Tetragonal Mg2CdHgSe4 from first principles

The starting structure is a calculated one from the Alexandria database (agm004872458).

r2SCAN: meta-GGA DFT (our DFT code), gave the structure
HSE06: hybrid DFT (our DFT code), at the r2SCAN geometry
PBEsol: plane-wave DFT (our DFT code), relaxed for itself
PET-OMat-S: machine-learned potential, relaxed for itself

Computing times, on virtual CPUs of a shared AMD EPYC server
Method | k-points | One run
r2SCAN (our DFT code) | 6×6×6 | 97 s on 1 CPU
PBEsol (our DFT code) | 6×6×6 | 51 s on 1 CPU
MS-PBEl (VASP) | 6×6×6 | not given
LAK (VASP) | 6×6×6 | not given
HSE06 (our DFT code) | 3×3×3 | 74 s on 1 CPU
DD-RSH-CAM (our DFT code) | 3×3×3 | 92 s on 1 CPU
PET-OMat-S | n/a | under 1 s on 1 CPU
One run is the wall time to compute the 8-atom cell from scratch, at fixed geometry with those k-points, plus any analysis of its bands, orbitals and charges, which differs between methods. One run of DD-RSH-CAM (our DFT code) leaves out the run for its permittivity.

Spin-orbit coupling is left out of the properties listed below, though the crystal holds Hg.

Property | r2SCAN | HSE06 | PBEsol | PET-OMat-S
Band gap (eV) | 1.51 | 1.94 | 0.98 | n/a
Formation energy (eV/atom) | −0.981 | n/a | −0.793 | −0.823
Volume per atom (Å³) | 27.68 | n/a | 27.26 | 28.58
Mean static permittivity | 10.3 | n/a | n/a | n/a
Bulk modulus (GPa) | n/a | n/a | 49 | 44
Harmonic-mean electron mass (m_e) | 0.148 | n/a | 0.106 | n/a

In r2SCAN the gap is direct; the valence edge is mainly Se p. Local-orbital rev-vdW-DF2 in the program CP2K has no result, as it failed a test of convergence.

At 0 K, r2SCAN finds no imaginary vibration at the zone centre.

{"space_group": "I-42m (No. 121)", "abc_angstrom": [6.072, 6.072, 12.011], "angles": [90, 90, 90], "sites": [["Mg", "4d", 0, 0.5, 0.25], ["Se", "8i", 0.2519, 0.2519, 0.1315], ["Cd", "2b", 0, 0, 0.5], ["Hg", "2a", 0, 0, 0]]}

Mg has 4 Se at 2.58 Å; Cd has 4 Se at 2.65 Å; Hg has 4 Se at 2.68 Å.